WSn3S8 (R-3m)

The starting structure is that of SnS2 (Fd-3m), with 1/4 of the Sn replaced by W in one ordered arrangement.

PBE: plane-wave DFT (VASP), gave the structure
MACE-MPA-0: machine-learned potential, relaxed for itself

Computing times, on virtual CPUs of a shared server
Method | k-points | One run
PBE (VASP) | 6×6×6 | 3 min on 2 CPUs
MACE-MPA-0 | n/a | under 1 s on 1 CPU
One run is the wall time to compute the 12-atom cell from scratch, at fixed geometry with those k-points, plus any analysis of its bands, orbitals and charges, which differs between methods.

The density of states is a broadened average over interpolated bands, and can be 20% or more from the value at the Fermi level itself. The formation energy's elemental references include the S8 molecule.

The crystal is trigonal (R-3m). Its primitive cell in extended XYZ format, in Å:
12
Lattice="3.7555 2.1683 5.956 -3.7555 2.1683 5.956 0 -4.3365 5.956" pbc="T T T"
S 0 0 13.408
S 1.726 -0.997 10.31
S 0 1.994 10.31
S -1.726 -0.997 10.31
S 0 0 4.46
S -1.726 0.997 7.558
S 0 -1.994 7.558
S 1.726 0.997 7.558
Sn 1.878 -1.084 5.956
Sn 0 2.168 5.956
Sn -1.878 -1.084 5.956
W 0 0 8.934

At 0 K, PBE finds it unstable, with imaginary vibration at the zone centre (down to 34i cm⁻¹).

Formation energy (eV/atom): PBE gives −0.355, MACE-MPA-0 gives −0.392
Bulk modulus (GPa): PBE gives 34, MACE-MPA-0 gives 36
Density of states within 0.4 eV of E_F (states/eV per atom): PBE gives 0.40
Shear modulus (GPa): PBE gives 21, MACE-MPA-0 gives 22